Relaxed structures: La4LuSc3O12

A uniaxial stress strained La4LuSc3O12 along [001]. Positive strain is tensile. Indices refer to the conventional cell of the ordered crystal (P-1). The atoms and the rest of the lattice relaxed, so that the only stress is the imposed one.

La4LuSc3O12 (P-1), -1% uniaxial strain along [001], relaxed in r2SCAN (VASP):
{"group": "P-1", "cell": {"a": 5.732, "b": 5.882, "c": 8.101, "alpha": 89.84, "beta": 89.94, "gamma": 89.98}, "sites": [["La", "2i", 0.0116, 0.954, 0.7539], ["La", "2i", 0.489, 0.4509, 0.7538], ["Lu", "1g", 0, 0.5, 0.5], ["O", "2i", 0.1079, 0.4603, 0.2434], ["O", "2i", 0.2023, 0.192, 0.5577], ["O", "2i", 0.2047, 0.2039, 0.9455], ["O", "2i", 0.2956, 0.7046, 0.947], ["O", "2i", 0.3101, 0.702, 0.5572], ["O", "2i", 0.3947, 0.9618, 0.249], ["Sc", "1c", 0, 0.5, 0], ["Sc", "1d", 0.5, 0, 0], ["Sc", "1f", 0.5, 0, 0.5]]}

La4LuSc3O12 (P-1), -1% uniaxial strain along [001], relaxed in PBEsol (VASP):
{"group": "P-1", "cell": {"a": 5.688, "b": 5.841, "c": 8.043, "alpha": 89.85, "beta": 89.92, "gamma": 89.96}, "sites": [["La", "2i", 0.0126, 0.9526, 0.7541], ["La", "2i", 0.4881, 0.4494, 0.754], ["Lu", "1g", 0, 0.5, 0.5], ["O", "2i", 0.1094, 0.4592, 0.2433], ["O", "2i", 0.2032, 0.1926, 0.5591], ["O", "2i", 0.2051, 0.2041, 0.9448], ["O", "2i", 0.2953, 0.7048, 0.9464], ["O", "2i", 0.3094, 0.7028, 0.5587], ["O", "2i", 0.3934, 0.9611, 0.249], ["Sc", "1c", 0, 0.5, 0], ["Sc", "1d", 0.5, 0, 0], ["Sc", "1f", 0.5, 0, 0.5]]}

La4LuSc3O12 (P-1), +1% uniaxial strain along [001], relaxed in r2SCAN (VASP):
{"group": "P-1", "cell": {"a": 5.7, "b": 5.85, "c": 8.264, "alpha": 89.83, "beta": 89.86, "gamma": 89.97}, "sites": [["La", "2i", 0.0139, 0.9551, 0.7545], ["La", "2i", 0.4874, 0.4522, 0.7542], ["Lu", "1g", 0, 0.5, 0.5], ["O", "2i", 0.1054, 0.4619, 0.2436], ["O", "2i", 0.2034, 0.193, 0.5599], ["O", "2i", 0.2049, 0.2044, 0.9453], ["O", "2i", 0.2958, 0.705, 0.9465], ["O", "2i", 0.3097, 0.7031, 0.5594], ["O", "2i", 0.3952, 0.9624, 0.2488], ["Sc", "1c", 0, 0.5, 0], ["Sc", "1d", 0.5, 0, 0], ["Sc", "1f", 0.5, 0, 0.5]]}

La4LuSc3O12 (P-1), +1% uniaxial strain along [001], relaxed in PBEsol (VASP):
{"group": "P-1", "cell": {"a": 5.66, "b": 5.814, "c": 8.205, "alpha": 89.84, "beta": 89.84, "gamma": 89.97}, "sites": [["La", "2i", 0.0151, 0.9535, 0.7548], ["La", "2i", 0.4865, 0.4505, 0.7544], ["Lu", "1g", 0, 0.5, 0.5], ["O", "2i", 0.1069, 0.4608, 0.2435], ["O", "2i", 0.2046, 0.1939, 0.5616], ["O", "2i", 0.2052, 0.2045, 0.9446], ["O", "2i", 0.2955, 0.7051, 0.9458], ["O", "2i", 0.3087, 0.7041, 0.5611], ["O", "2i", 0.3937, 0.9615, 0.2488], ["Sc", "1c", 0, 0.5, 0], ["Sc", "1d", 0.5, 0, 0], ["Sc", "1f", 0.5, 0, 0.5]]}

La4LuSc3O12 (P-1), +2% uniaxial strain along [001], relaxed in r2SCAN (VASP):
{"group": "P-1", "cell": {"a": 5.683, "b": 5.835, "c": 8.346, "alpha": 89.83, "beta": 89.81, "gamma": 89.97}, "sites": [["La", "2i", 0.0154, 0.9555, 0.7548], ["La", "2i", 0.4865, 0.4527, 0.7543], ["Lu", "1g", 0, 0.5, 0.5], ["O", "2i", 0.1044, 0.4626, 0.2438], ["O", "2i", 0.2041, 0.1937, 0.5612], ["O", "2i", 0.2051, 0.2047, 0.9451], ["O", "2i", 0.2957, 0.7053, 0.946], ["O", "2i", 0.3093, 0.7039, 0.5606], ["O", "2i", 0.3951, 0.9625, 0.2486], ["Sc", "1c", 0, 0.5, 0], ["Sc", "1d", 0.5, 0, 0], ["Sc", "1f", 0.5, 0, 0.5]]}

La4LuSc3O12 (P-1), +2% uniaxial strain along [001], relaxed in PBEsol (VASP):
{"group": "P-1", "cell": {"a": 5.643, "b": 5.799, "c": 8.287, "alpha": 89.83, "beta": 89.79, "gamma": 89.97}, "sites": [["La", "2i", 0.0164, 0.954, 0.7551], ["La", "2i", 0.4856, 0.4511, 0.7546], ["Lu", "1g", 0, 0.5, 0.5], ["O", "2i", 0.1059, 0.4615, 0.2436], ["O", "2i", 0.2054, 0.2049, 0.9444], ["O", "2i", 0.2055, 0.1948, 0.563], ["O", "2i", 0.2954, 0.7054, 0.9454], ["O", "2i", 0.3082, 0.7049, 0.5624], ["O", "2i", 0.3937, 0.9617, 0.2486], ["Sc", "1c", 0, 0.5, 0], ["Sc", "1d", 0.5, 0, 0], ["Sc", "1f", 0.5, 0, 0.5]]}

La4LuSc3O12 (P-1), +2% uniaxial strain along [001], other dimensions held, relaxed in r2SCAN (VASP):
{"group": "P-1", "cell": {"a": 5.716, "b": 5.866, "c": 8.346, "alpha": 89.83, "beta": 89.9, "gamma": 89.97}, "sites": [["La", "2i", 0.0153, 0.9554, 0.7546], ["La", "2i", 0.4867, 0.4525, 0.7544], ["Lu", "1g", 0, 0.5, 0.5], ["O", "2i", 0.1056, 0.4614, 0.2438], ["O", "2i", 0.2047, 0.1941, 0.5613], ["O", "2i", 0.2056, 0.2049, 0.9446], ["O", "2i", 0.2953, 0.7054, 0.9458], ["O", "2i", 0.3086, 0.7042, 0.5608], ["O", "2i", 0.394, 0.9614, 0.2486], ["Sc", "1c", 0, 0.5, 0], ["Sc", "1d", 0.5, 0, 0], ["Sc", "1f", 0.5, 0, 0.5]]}

La4LuSc3O12 (P-1), +2% uniaxial strain along [001], other dimensions held, relaxed in PBEsol (VASP):
{"group": "P-1", "cell": {"a": 5.676, "b": 5.829, "c": 8.287, "alpha": 89.84, "beta": 89.88, "gamma": 89.97}, "sites": [["La", "2i", 0.0164, 0.9539, 0.7549], ["La", "2i", 0.4857, 0.4509, 0.7547], ["Lu", "1g", 0, 0.5, 0.5], ["O", "2i", 0.1072, 0.4603, 0.2436], ["O", "2i", 0.206, 0.2051, 0.9438], ["O", "2i", 0.2062, 0.1952, 0.5631], ["O", "2i", 0.2948, 0.7056, 0.945], ["O", "2i", 0.3074, 0.7054, 0.5627], ["O", "2i", 0.3925, 0.9606, 0.2486], ["Sc", "1c", 0, 0.5, 0], ["Sc", "1d", 0.5, 0, 0], ["Sc", "1f", 0.5, 0, 0.5]]}
